TaWSSe3 (P-3m1)

The starting structure is that of WSe2 (P6_3/mmc), with 1/4 of the Se replaced by S and 1/2 of the W replaced by Ta in one ordered arrangement.

How was it computed?
Structure relaxed by r2SCAN+D3(BJ) in our DFT code. Relaxed separately: the hybrid HSE06+D3(BJ) (our DFT code) and rVV10 (our DFT code).

Computing times, on virtual CPUs of a shared AMD EPYC server
Method | k-points | One run
r2SCAN+D3(BJ) (our DFT code) | 10×10×1 | 47 s on 1 CPU
r2SCAN+D3(BJ) (VASP) | 10×10×1 | not given
rVV10 (our DFT code) | 10×10×1 | 24 s on 1 CPU
r2SCAN+D3(BJ)-ATM+SOC (our DFT code) | 10×10×1 | 83 s on 2 CPUs
SCAN+rVV10 (VASP) | 10×10×1 | not given
MN12-SX (VASP) | 10×10×1 | not given
HSE06+D3(BJ) (our DFT code) | 10×10×1 | 95 s on 6 CPUs
One run is the wall time to compute the 12-atom cell from scratch, at fixed geometry with those k-points, plus any analysis of its bands, orbitals and charges, which differs between methods. MN12-SX (VASP) takes its exact exchange from every second k-point along each axis.

The formation energy's elemental references include the S8 molecule. HSE06+D3(BJ) (our DFT code): In tests on layered crystals, this functional made a layer's own lattice about 1% too small, and put the layers about 3% too close. HSE06+D3(BJ) tends to make a metal's bands too wide and its moments too large, so a GGA is often nearer to measurement. The density of states is a broadened average over interpolated bands, and can be 20% or more from the value at the Fermi level itself.

Where are the atoms?
data_TaWSSe3
_symmetry_space_group_name_H-M 'P-3m1'
_symmetry_Int_Tables_number 164
_cell_length_a 3.338
_cell_length_b 3.338
_cell_length_c 25.671
_cell_angle_alpha 90
_cell_angle_beta 90
_cell_angle_gamma 120
loop_
_atom_site_label
_atom_site_fract_x
_atom_site_fract_y
_atom_site_fract_z
S1 0.3333 0.6667 0.3144
Se1 0.3333 0.6667 0.4372
Se2 0.6667 0.3333 0.1934
Se3 0.6667 0.3333 0.0613
Ta1 0.3333 0.6667 0.1273
W1 0.6667 0.3333 0.3725

What is known of its stability?
At 0 K, rVV10 finds no imaginary vibration at the zone centre.

What does the calculation predict?
Property | r2SCAN+D3(BJ) | HSE06+D3(BJ) | rVV10
Formation energy (eV/atom) | −0.829 | −0.837 | −0.671
Volume per atom (Å³) | 20.65 | 19.17 | 21.44
Bulk modulus (GPa) | n/a | 69 | 51
Density of states within 0.4 eV of E_F (states/eV per atom) | 0.32 | 0.27 | 0.35
Shear modulus (GPa) | n/a | 43 | 27
Highest phonon at Γ (cm⁻¹) | n/a | 432 | 382

It has no band gap in r2SCAN+D3(BJ), and the states at the Fermi level are mainly Ta d and Se p. It has none in MN12-SX or HSE06+D3(BJ) either.